Relaxed structures: SrCu3O4

One point defect at a time was put into SrCu3O4: O vacancy; Sr vacancy; Sr interstitial. The perfect cell has 32 atoms. Its lattice was held, and the atoms relaxed.

SrCu3O4 (P4/mmm), spin-polarized, relaxed in PBEsol:
{"group": "P4/mmm", "cell": {"a": 5.445, "c": 3.543}, "sites": [["Cu", "1d", 0.5, 0.5, 0.5], ["Cu", "2e", 0, 0.5, 0.5], ["O", "4k", 0.2526, 0.2526, 0.5], ["Sr", "1a", 0, 0, 0]]}

A neutral O vacancy in SrCu3O4 (P4/mmm), 32-atom cell, spin-polarized, relaxed in PBEsol:
{"group": "Imm2", "cell": {"a": 7.7, "b": 14.173, "c": 7.7}, "sites": [["Cu", "2a", 0, 0, 0.4917], ["Cu", "2b", 0, 0.5, 0.5093], ["Cu", "4c", 0.2404, 0, 0.2586], ["Cu", "4c", 0.2478, 0, 0.7551], ["Cu", "4d", 0, 0.2459, 0.4961], ["Cu", "8e", 0.2498, 0.2463, 0.2454], ["O", "2a", 0, 0, 0.7581], ["O", "2b", 0, 0.5, 0.259], ["O", "2b", 0, 0.5, 0.756], ["O", "4c", 0.2406, 0, 0.4988], ["O", "4c", 0.242, 0, 0.0155], ["O", "4d", 0, 0.2434, 0.2487], ["O", "4d", 0, 0.2507, 0.7437], ["O", "8e", 0.2477, 0.2471, 0.4957], ["Sr", "4d", 0, 0.1281, 0.9864], ["Sr", "4d", 0, 0.3762, 0.0013]]}

A neutral O vacancy in SrCu3O4 (P4/mmm), 32-atom cell, spin-polarized, relaxed in r2SCAN (doubtful):
{"group": "Imm2", "cell": {"a": 7.719, "b": 14.249, "c": 7.719}, "sites": [["Cu", "2a", 0, 0, 0.4973], ["Cu", "2b", 0, 0.5, 0.5094], ["Cu", "4c", 0.2434, 0, 0.2578], ["Cu", "4c", 0.2478, 0, 0.7541], ["Cu", "4d", 0, 0.2466, 0.4961], ["Cu", "8e", 0.2499, 0.2465, 0.2457], ["O", "2a", 0, 0, 0.7553], ["O", "2b", 0, 0.5, 0.259], ["O", "2b", 0, 0.5, 0.7567], ["O", "4c", 0.2395, 0, 0.4962], ["O", "4c", 0.2409, 0, 0.0162], ["O", "4d", 0, 0.2435, 0.2472], ["O", "4d", 0, 0.2512, 0.7451], ["O", "8e", 0.249, 0.2474, 0.4959], ["Sr", "4d", 0, 0.1288, 0.9869], ["Sr", "4d", 0, 0.3751, 0.0018]]}

A neutral Sr vacancy in SrCu3O4 (P4/mmm), 32-atom cell, spin-polarized, relaxed in PBEsol:
{"group": "I4/mmm", "cell": {"a": 7.7, "c": 14.173}, "sites": [["Cu", "8g", 0, 0.5, 0.1327], ["Cu", "16m", 0.2453, 0.2453, 0.1137], ["O", "16n", 0, 0.2568, 0.3765], ["O", "16n", 0, 0.2624, 0.1322], ["Sr", "2b", 0, 0, 0.5], ["Sr", "4e", 0, 0, 0.2442]]}

A neutral Sr vacancy in SrCu3O4 (P4/mmm), 32-atom cell, spin-polarized, relaxed in r2SCAN (doubtful):
{"group": "I4/mmm", "cell": {"a": 7.719, "c": 14.249}, "sites": [["Cu", "8g", 0, 0.5, 0.1322], ["Cu", "16m", 0.2456, 0.2456, 0.1172], ["O", "16n", 0, 0.2564, 0.3768], ["O", "16n", 0, 0.262, 0.1335], ["Sr", "2b", 0, 0, 0.5], ["Sr", "4e", 0, 0, 0.2449]]}

A neutral Sr interstitial in SrCu3O4 (P4/mmm), 32-atom cell, spin-polarized, relaxed in PBEsol:
{"group": "Fmm2", "cell": {"a": 10.889, "b": 14.173, "c": 10.889}, "sites": [["Cu", "8c", 0, 0.1267, 0.4962], ["Cu", "8c", 0, 0.1275, 0.7474], ["Cu", "8c", 0, 0.1275, 0.245], ["Cu", "8c", 0, 0.1923, 0.9961], ["Cu", "16e", 0.2488, 0.1275, 0.9962], ["O", "16e", 0.1235, 0.1263, 0.3727], ["O", "16e", 0.1235, 0.1263, 0.6197], ["O", "16e", 0.1245, 0.1256, 0.8717], ["O", "16e", 0.1245, 0.1256, 0.1207], ["Sr", "4a", 0, 0, 0.9962], ["Sr", "8b", 0.25, 0.25, 0.2462], ["Sr", "8d", 0.25, 0, 0.2462]]}
